Relaxed structures: InScAl4N6

In InScAl4N6, every Al atom was replaced by B, As or Y. Each began in the structure of InScAl4N6, and the atoms and the lattice relaxed within its symmetry.

InScAs4N6 (P3m1), held on the lattice of InScAl4N6, relaxed in PBEsol (VASP):
{"group": "P3m1", "cell": {"a": 3.237, "c": 15.693}, "sites": [["As", "1a", 0, 0, 0.1779], ["As", "1a", 0, 0, 0.8709], ["As", "1b", "1/3", "2/3", 0.3621], ["As", "1b", "1/3", "2/3", 0.6868], ["In", "1a", 0, 0, 0.507], ["N", "1a", 0, 0, 0.0605], ["N", "1a", 0, 0, 0.299], ["N", "1a", 0, 0, 0.7001], ["N", "1b", "1/3", "2/3", 0.1689], ["N", "1b", "1/3", "2/3", 0.5697], ["N", "1b", "1/3", "2/3", 0.8244], ["Sc", "1b", "1/3", "2/3", 0.0127]]}
